Computed properties of YInSc4Ga2N8 (C222)

YInSc4Ga2N8 was derived from YSc2GaN4 (I-4m2; itself made from YSc3N4 by substitution) by replacing 50% of the Y by In in an ordered pattern.

Structure relaxed by PBE in the program Quantum ESPRESSO. Also run on that structure: PBEsol (VASP). Relaxed separately: the machine-learned potential PET-OMAD-S.

Computing times, on virtual CPUs of a shared server
Method | k-points | One run
PBE (Quantum ESPRESSO) | 5×5×4 | 5.3 min on 8 CPUs
PBEsol (VASP) | 5×5×4 | not given
revTPSS (VASP) | 5×5×4 | not given
PET-OMAD-S | n/a | under 1 s on 1 CPU
One run is the wall time to compute the 16-atom cell from scratch, at fixed geometry with those k-points, plus any analysis of its bands, orbitals and charges, which differs between methods.

The crystal is orthorhombic (C222). Its primitive cell in POSCAR format:
YInSc4Ga2N8
1.0
-2.2879 2.2879 -4.5072
2.2879 -2.2879 -4.5072
-4.5776 -4.5776 0
N Sc Ga In Y
8 4 2 1 1
Direct
0.7476 0.2463 0.7512
0.2463 0.7476 0.2488
0.7423 0.7423 0
0.241 0.241 0.5
0.2524 0.7537 0.7512
0.7537 0.2524 0.2488
0.2577 0.2577 0
0.759 0.759 0.5
0.5 0.5 0
0 0 0.5
0 0.5 0.759
0.5 0 0.241
0.5 0 0.7424
0 0.5 0.2576
0 0 0
0.5 0.5 0.5

Y has 6 N at 2.30 to 2.33 Å; Sc has 6 N at 2.17 to 2.33 Å; In has 6 N at 2.28 to 2.32 Å.

Property | Method and value
Band gap (eV) | PBE gives 1.17, PBEsol gives 1.14
Formation energy (eV/atom) | PBE gives −1.044, PET-OMAD-S gives −1.208
Volume per atom (Å³) | PBE gives 11.80, PET-OMAD-S gives 11.42
Harmonic-mean electron mass (m_e) | PBEsol gives 0.241
Harmonic-mean hole mass (m_e) | PBEsol gives 0.33

In PBE the gap is direct in this ordered cell; the valence edge is mainly N p; the conduction edge is mainly Ga s and N p.

At 0 K, PET-OMAD-S finds it unstable, with imaginary vibration at the zone centre (down to 134i cm⁻¹).